Relaxed structures: HgHfCl6

A uniaxial stress strained HgHfCl6 along [0001]. Positive strain is tensile. The atoms and the rest of the lattice relaxed, so that the only stress is the imposed one.

HgHfCl6 (R-3), relaxed in r2SCAN+D3(BJ)-ATM:
{"group": "R-3", "cell": {"a": 6.316, "c": 17.46}, "sites": [["Cl", "18f", 0.0078, 0.6536, 0.0866], ["Hf", "3b", 0, 0, 0.5], ["Hg", "3a", 0, 0, 0]]}

HgHfCl6 (R-3), +1.5% uniaxial strain along [0001], relaxed in r2SCAN:
{"group": "R-3", "cell": {"a": 6.34, "c": 17.795}, "sites": [["Cl", "18f", 0.0074, 0.321, 0.4206], ["Hf", "3b", 0, 0, 0.5], ["Hg", "3a", 0, 0, 0]]}

HgHfCl6 (R-3), +1.5% uniaxial strain along [0001], relaxed in PBEsol:
{"group": "R-3", "cell": {"a": 6.29, "c": 17.599}, "sites": [["Cl", "18f", 0.0086, 0.3228, 0.4203], ["Hf", "3b", 0, 0, 0.5], ["Hg", "3a", 0, 0, 0]]}

HgHfCl6 (R-3), +1.5% uniaxial strain along [0001], relaxed in r2SCAN+D3(BJ)-ATM:
{"group": "R-3", "cell": {"a": 6.285, "c": 17.725}, "sites": [["Cl", "18f", 0.0078, 0.6546, 0.087], ["Hf", "3b", 0, 0, 0.5], ["Hg", "3a", 0, 0, 0]]}

HgHfCl6 (R-3), +3% uniaxial strain along [0001], relaxed in r2SCAN:
{"group": "R-3", "cell": {"a": 6.31, "c": 18.057}, "sites": [["Cl", "18f", 0.0063, 0.3211, 0.4211], ["Hf", "3b", 0, 0, 0.5], ["Hg", "3a", 0, 0, 0]]}

HgHfCl6 (R-3), +3% uniaxial strain along [0001], relaxed in PBEsol:
{"group": "R-3", "cell": {"a": 6.259, "c": 17.859}, "sites": [["Cl", "18f", 0.0074, 0.6845, 0.4209], ["Hf", "3b", 0, 0, 0.5], ["Hg", "3a", 0, 0, 0]]}

HgHfCl6 (R-3), +3% uniaxial strain along [0001], relaxed in r2SCAN+D3(BJ)-ATM:
{"group": "R-3", "cell": {"a": 6.256, "c": 17.987}, "sites": [["Cl", "18f", 0.0079, 0.352, 0.0875], ["Hf", "3b", 0, 0, 0.5], ["Hg", "3a", 0, 0, 0]]}

HgHfCl6 (R-3), +4.5% uniaxial strain along [0001], relaxed in r2SCAN:
{"group": "R-3", "cell": {"a": 6.282, "c": 18.32}, "sites": [["Cl", "18f", 0.0049, 0.6839, 0.4217], ["Hf", "3b", 0, 0, 0.5], ["Hg", "3a", 0, 0, 0]]}

HgHfCl6 (R-3), +4.5% uniaxial strain along [0001], relaxed in PBEsol:
{"group": "R-3", "cell": {"a": 6.231, "c": 18.119}, "sites": [["Cl", "18f", 0.0059, 0.3228, 0.4215], ["Hf", "3b", 0, 0, 0.5], ["Hg", "3a", 0, 0, 0]]}

HgHfCl6 (R-3), +4.5% uniaxial strain along [0001], relaxed in r2SCAN+D3(BJ)-ATM:
{"group": "R-3", "cell": {"a": 6.229, "c": 18.249}, "sites": [["Cl", "18f", 0.0081, 0.6573, 0.0881], ["Hf", "3b", 0, 0, 0.5], ["Hg", "3a", 0, 0, 0]]}

HgHfCl6 (R-3), +4.5% uniaxial strain along [0001], other dimensions held, relaxed in r2SCAN:
{"group": "R-3", "cell": {"a": 6.372, "c": 18.32}, "sites": [["Cl", "18f", 0.0017, 0.3159, 0.5782], ["Hf", "3b", 0, 0, 0.5], ["Hg", "3a", 0, 0, 0]]}

HgHfCl6 (R-3), +4.5% uniaxial strain along [0001], other dimensions held, relaxed in PBEsol:
{"group": "R-3", "cell": {"a": 6.322, "c": 18.119}, "sites": [["Cl", "18f", 0.0012, 0.6844, 0.5784], ["Hf", "3b", 0, 0, 0.5], ["Hg", "3a", 0, 0, 0]]}

HgHfCl6 (R-3), +4.5% uniaxial strain along [0001], other dimensions held, relaxed in r2SCAN+D3(BJ)-ATM:
{"group": "R-3", "cell": {"a": 6.316, "c": 18.249}, "sites": [["Cl", "18f", 0.0036, 0.3192, 0.4215], ["Hf", "3b", 0, 0, 0.5], ["Hg", "3a", 0, 0, 0]]}
